Relaxed structures: C3H6S

Hydrostatic pressure was applied to C3H6S. The atoms and the lattice relaxed at each pressure.

C3H6S (P21/c), relaxed in HSE06+D3(BJ):
{"group": "P2_1/c", "cell": {"a": 10.063, "b": 4.194, "c": 10.027, "beta": 103.24}, "sites": [["C", "4e", 0.1496, 0.5774, 0.3184], ["C", "4e", 0.2709, 0.0694, 0.909], ["C", "4e", 0.3793, 0.1978, 0.8413], ["H", "4e", 0.0743, 0.6703, 0.3713], ["H", "4e", 0.2327, 0.2461, 0.4685], ["H", "4e", 0.3127, 0.6108, 0.4869], ["H", "4e", 0.3372, 0.1219, 0.2651], ["H", "4e", 0.4223, 0.0093, 0.7892], ["H", "4e", 0.4621, 0.1946, 0.4173], ["S", "4e", 0.1201, 0.6194, 0.1541]]}

C3H6S (P21/c), at 1.5 GPa, relaxed in rVV10 (doubtful):
{"group": "P2_1/c", "cell": {"a": 9.665, "b": 3.872, "c": 9.75, "beta": 104.07}, "sites": [["C", "4e", 0.1479, 0.5849, 0.3254], ["C", "4e", 0.277, 0.0827, 0.916], ["C", "4e", 0.3874, 0.2121, 0.8402], ["H", "4e", 0.0748, 0.7027, 0.3822], ["H", "4e", 0.24, 0.2097, 0.4766], ["H", "4e", 0.3239, 0.6066, 0.4993], ["H", "4e", 0.3394, 0.107, 0.2555], ["H", "4e", 0.4329, 0.5025, 0.2922], ["H", "4e", 0.4749, 0.1549, 0.4141], ["S", "4e", 0.1124, 0.6388, 0.1539]]}

C3H6S (P21/c), at 1.5 GPa, relaxed in r2SCAN+D3(BJ):
{"group": "P2_1/c", "cell": {"a": 9.705, "b": 3.831, "c": 9.734, "beta": 104.35}, "sites": [["C", "4e", 0.1483, 0.5943, 0.3245], ["C", "4e", 0.276, 0.0753, 0.9148], ["C", "4e", 0.3857, 0.202, 0.8397], ["H", "4e", 0.076, 0.7105, 0.3813], ["H", "4e", 0.2384, 0.2147, 0.4733], ["H", "4e", 0.3218, 0.6121, 0.499], ["H", "4e", 0.3379, 0.1211, 0.2536], ["H", "4e", 0.4315, 0.5156, 0.2943], ["H", "4e", 0.4716, 0.1606, 0.4129], ["S", "4e", 0.112, 0.6469, 0.154]]}

C3H6S (P21/c), at 1.5 GPa, relaxed in HSE06+D3(BJ):
{"group": "P2_1/c", "cell": {"a": 9.796, "b": 3.869, "c": 9.699, "beta": 104.11}, "sites": [["C", "4e", 0.1508, 0.5881, 0.3227], ["C", "4e", 0.2769, 0.0762, 0.9136], ["C", "4e", 0.3855, 0.2043, 0.8393], ["H", "4e", 0.077, 0.6956, 0.3789], ["H", "4e", 0.2391, 0.2179, 0.4729], ["H", "4e", 0.3216, 0.6115, 0.4971], ["H", "4e", 0.3391, 0.1145, 0.2551], ["H", "4e", 0.4299, 0.5081, 0.291], ["H", "4e", 0.4711, 0.1657, 0.4138], ["S", "4e", 0.1153, 0.6355, 0.1524]]}

C3H6S (P21/c), at 3 GPa, relaxed in rVV10 (doubtful):
{"group": "P2_1/c", "cell": {"a": 9.359, "b": 3.796, "c": 9.621, "beta": 104.45}, "sites": [["C", "4e", 0.145, 0.5849, 0.329], ["C", "4e", 0.2776, 0.0943, 0.9195], ["C", "4e", 0.3895, 0.221, 0.8398], ["H", "4e", 0.0737, 0.7193, 0.3872], ["H", "4e", 0.2398, 0.1908, 0.4789], ["H", "4e", 0.3281, 0.5933, 0.5054], ["H", "4e", 0.337, 0.108, 0.25], ["H", "4e", 0.4384, 0.502, 0.2962], ["H", "4e", 0.4787, 0.1303, 0.411], ["S", "4e", 0.1095, 0.6519, 0.1556]]}

C3H6S (P21/c), at 3 GPa, relaxed in HSE06+D3(BJ):
{"group": "P2_1/c", "cell": {"a": 9.606, "b": 3.73, "c": 9.536, "beta": 104.78}, "sites": [["C", "4e", 0.1508, 0.5922, 0.3247], ["C", "4e", 0.2797, 0.0835, 0.9163], ["C", "4e", 0.3887, 0.2092, 0.8385], ["H", "4e", 0.0775, 0.7089, 0.3823], ["H", "4e", 0.2413, 0.199, 0.4743], ["H", "4e", 0.3265, 0.605, 0.5035], ["H", "4e", 0.3386, 0.1171, 0.2481], ["H", "4e", 0.4358, 0.5165, 0.295], ["H", "4e", 0.4752, 0.1426, 0.4109], ["S", "4e", 0.1132, 0.6462, 0.1514]]}
